Relaxed structures: ScTiCu4GaAl

In ScTiCu4GaAl, one Cu atom in 16 was replaced by Ni or Zn. All runs used one cell of 32 atoms, in which the atoms and the lattice relaxed.

ScTiCu4GaAl (P4/mmm), relaxed in r2SCAN+rVV10:
{"group": "P4/mmm", "cell": {"a": 4.245, "c": 6.104}, "sites": [["Al", "1b", 0, 0, 0.5], ["Cu", "4i", 0, 0.5, 0.2629], ["Ga", "1c", 0.5, 0.5, 0], ["Sc", "1a", 0, 0, 0], ["Ti", "1d", 0.5, 0.5, 0.5]]}

Ni substituting for Cu in ScTiCu4GaAl (P4/mmm), 1 in 16, relaxed in r2SCAN:
32
Lattice="0 8.5217 0 -8.5276 0 0 4.2638 4.2609 6.0889" pbc="T T T"
Sc 0 0.044 0.017
Ga -6.408 2.13 0.013
Ga -2.119 2.13 0.013
Sc 0 4.217 0.017
Cu -4.264 2.13 1.594
Cu -6.394 4.266 1.601
Cu -2.134 4.266 1.601
Cu -4.264 6.391 1.616
Cu 0 6.391 1.584
Cu -6.394 8.517 1.601
Cu -2.134 8.517 1.601
Ni 0 2.13 1.697
Ti -2.11 2.13 3.02
Ti 2.11 2.13 3.02
Al -4.264 4.249 3.046
Al 0 4.257 3.035
Ti -2.125 6.391 3.044
Ti 2.125 6.391 3.044
Al -4.264 8.533 3.046
Al 0 8.526 3.035
Cu -2.135 4.257 4.482
Cu 2.135 4.257 4.482
Cu -4.264 6.391 4.453
Cu 0 6.391 4.495
Cu -2.135 8.526 4.482
Cu 2.135 8.526 4.482
Cu -4.264 10.652 4.498
Cu 0 10.652 4.47
Sc 0 8.527 6.086
Ga -2.14 10.652 6.081
Ga 2.14 10.652 6.081
Sc 0 12.777 6.086

Ni substituting for Cu in ScTiCu4GaAl (P4/mmm), 1 in 16, relaxed in PBEsol:
32
Lattice="0 8.4842 0 -8.4905 0 0 4.2452 4.2421 6.054" pbc="T T T"
Sc 0 0.043 0.016
Ga -6.383 2.121 0.013
Ga -2.108 2.121 0.013
Sc 0 4.199 0.016
Cu -4.245 2.121 1.578
Cu -6.366 4.246 1.585
Cu -2.125 4.246 1.585
Cu -4.245 6.363 1.601
Cu 0 6.363 1.568
Cu -6.366 8.48 1.585
Cu -2.125 8.48 1.585
Ni 0 2.121 1.678
Ti -2.102 2.121 3.003
Ti 2.102 2.121 3.003
Al -4.245 4.23 3.029
Al 0 4.239 3.018
Ti -2.116 6.363 3.026
Ti 2.116 6.363 3.026
Al -4.245 8.496 3.029
Al 0 8.487 3.018
Cu -4.245 6.363 4.434
Cu 0 10.605 4.448
Cu -2.125 4.239 4.463
Cu 2.125 4.239 4.463
Cu 0 6.363 4.477
Cu -2.125 8.488 4.463
Cu 2.125 8.488 4.463
Cu -4.245 10.605 4.481
Ga -2.13 10.605 6.046
Ga 2.13 10.605 6.046
Sc 0 8.49 6.051
Sc 0 12.72 6.051

Ni substituting for Cu in ScTiCu4GaAl (P4/mmm), 1 in 16, relaxed in r2SCAN+rVV10:
32
Lattice="0 8.4946 0 -8.5005 0 0 4.2502 4.2473 6.0676" pbc="T T T"
Sc 0 0.043 0.016
Ga -6.388 2.124 0.012
Ga -2.112 2.124 0.012
Sc 0 4.204 0.016
Cu -4.25 2.124 1.585
Cu -6.373 4.251 1.592
Cu -2.127 4.251 1.592
Cu -4.25 6.371 1.607
Cu 0 6.371 1.575
Cu -6.373 8.49 1.592
Cu -2.127 8.49 1.592
Ni 0 2.124 1.686
Ti -2.104 2.124 3.01
Ti 2.104 2.124 3.01
Al -4.25 4.236 3.036
Al 0 4.244 3.025
Ti -2.119 6.371 3.033
Ti 2.119 6.371 3.033
Al -4.25 8.506 3.036
Al 0 8.498 3.025
Cu -4.25 6.371 4.441
Cu -2.128 4.244 4.47
Cu 2.128 4.244 4.47
Cu 0 6.371 4.483
Cu -2.128 8.498 4.47
Cu 2.128 8.498 4.47
Cu -4.25 10.618 4.486
Cu 0 10.618 4.456
Sc 0 8.5 6.064
Ga -2.133 10.618 6.059
Ga 2.133 10.618 6.059
Sc 0 12.737 6.064

Zn substituting for Cu in ScTiCu4GaAl (P4/mmm), 1 in 16, relaxed in r2SCAN:
32
Lattice="0 8.5357 0 -8.5253 0 0 4.2627 4.2678 6.1435" pbc="T T T"
Sc -4.263 4.269 0.006
Ga -6.39 6.402 0.004
Ga -2.136 6.402 0.004
Sc -4.263 8.534 0.006
Cu -4.263 2.134 1.626
Zn 0 2.134 1.571
Cu -6.399 4.263 1.621
Cu -2.126 4.263 1.621
Cu -4.263 6.402 1.609
Cu 0 6.402 1.638
Cu -6.399 8.541 1.621
Cu -2.126 8.541 1.621
Al -4.263 4.277 3.071
Al 0 4.287 3.091
Ti -6.385 6.402 3.069
Ti -2.141 6.402 3.069
Al -4.263 8.527 3.071
Al 0 8.516 3.091
Ti -2.145 10.67 3.092
Ti 2.145 10.67 3.092
Cu -2.128 4.273 4.526
Cu 2.128 4.273 4.526
Cu 0 6.402 4.516
Cu -2.128 8.53 4.526
Cu 2.128 8.53 4.526
Cu -4.263 10.67 4.507
Cu 0 10.67 4.538
Cu -4.263 6.402 4.553
Ga -2.099 6.402 6.114
Ga 2.099 6.402 6.114
Sc -4.263 8.573 6.128
Sc -4.263 12.766 6.128

Zn substituting for Cu in ScTiCu4GaAl (P4/mmm), 1 in 16, relaxed in PBEsol:
32
Lattice="0 8.4982 0 -8.4883 0 0 4.2441 4.2491 6.1074" pbc="T T T"
Sc -4.244 4.25 0.006
Ga -6.363 6.374 0.004
Ga -2.126 6.374 0.004
Sc -4.244 8.497 0.006
Cu -4.244 2.125 1.611
Zn 0 2.125 1.556
Cu -6.371 4.244 1.605
Cu -2.117 4.244 1.605
Cu -4.244 6.374 1.592
Cu 0 6.374 1.622
Cu -6.371 8.504 1.605
Cu -2.117 8.504 1.605
Al -4.244 4.259 3.053
Al 0 4.269 3.073
Ti -6.357 6.374 3.051
Ti -2.132 6.374 3.051
Al -4.244 8.489 3.053
Al 0 8.478 3.073
Ti -2.135 10.623 3.073
Ti 2.135 10.623 3.073
Cu -2.12 4.253 4.506
Cu 2.12 4.253 4.506
Cu -4.244 6.374 4.533
Cu 0 6.374 4.496
Cu -2.12 8.494 4.506
Cu 2.12 8.494 4.506
Cu -4.244 10.623 4.486
Cu 0 10.623 4.518
Ga -2.088 6.374 6.078
Ga 2.088 6.374 6.078
Sc -4.244 8.535 6.093
Sc -4.244 12.711 6.093

Zn substituting for Cu in ScTiCu4GaAl (P4/mmm), 1 in 16, relaxed in r2SCAN+rVV10:
32
Lattice="0 8.5082 0 -8.4982 0 0 4.2491 4.2541 6.1218" pbc="T T T"
Sc -4.249 4.255 0.006
Ga -6.37 6.381 0.004
Ga -2.129 6.381 0.004
Sc -4.249 8.507 0.006
Cu -4.249 2.127 1.617
Zn 0 2.127 1.563
Cu -6.379 4.249 1.612
Cu -2.119 4.249 1.612
Cu -4.249 6.381 1.6
Cu 0 6.381 1.629
Cu -6.379 8.513 1.612
Cu -2.119 8.513 1.612
Al -4.249 4.263 3.06
Al 0 4.273 3.08
Ti -6.364 6.381 3.058
Ti -2.134 6.381 3.058
Al -4.249 8.499 3.06
Al 0 8.489 3.08
Ti -2.138 10.635 3.081
Ti 2.138 10.635 3.081
Cu -2.122 4.259 4.513
Cu 2.122 4.259 4.513
Cu -4.249 6.381 4.54
Cu 0 6.381 4.503
Cu -2.122 8.503 4.513
Cu 2.122 8.503 4.513
Cu -4.249 10.635 4.494
Cu 0 10.635 4.525
Ga -2.093 6.381 6.093
Ga 2.093 6.381 6.093
Sc -4.249 8.545 6.106
Sc -4.249 12.725 6.106
